Computed properties of SrCaTiO4 (I4mm)

This crystal was derived from SrCaRuO4 (I4mm; itself made from Sr2RuO4 by substitution) by replacing Ru by Ti.

How was it computed?
Structure relaxed by PBE in the program VASP. Relaxed separately: the machine-learned potential MACE-MPA-0.

Computing times, on virtual CPUs of a shared server
Method | k-points | One run
PBE (VASP) | 10×10×10 | 2.4 min on 2 CPUs
MACE-MPA-0 | n/a | under 1 s on 1 CPU
One run is the wall time to compute the 7-atom cell from scratch, at fixed geometry with those k-points, plus any analysis of its bands, orbitals and charges, which differs between methods.

A machine-learned potential finds that this structure, once disturbed, distorts and gains at least 5 meV per atom.

What does the calculation predict?
Property | PBE | MACE-MPA-0
Band gap (eV) | 1.92 | n/a
Formation energy (eV/atom) | −3.062 | n/a
Volume per atom (Å³) | 13.34 | 13.37
Harmonic-mean hole mass (m_e) | 1.48 | n/a

In PBE the gap is indirect; the valence edge is mainly O p; the conduction edge is mainly Ti d.

What is known of its stability?
At 0 K, MACE-MPA-0 finds it unstable, with imaginary vibration at the zone centre (down to 29i cm⁻¹).

Where are the atoms?
{"space_group": "I4mm (No. 107)", "abc_angstrom": [3.89, 3.89, 12.343], "angles": [90, 90, 90], "sites": [["O", "2a", 0, 0, 0.1653], ["O", "2a", 0, 0, 0.8408], ["O", "4b", 0, 0.5, 0.4973], ["Ca", "2a", 0, 0, 0.3549], ["Sr", "2a", 0, 0, 0.6468], ["Ti", "2a", 0, 0, 0.9976]]}

Ti has 6 O at 1.94 to 2.07 Å.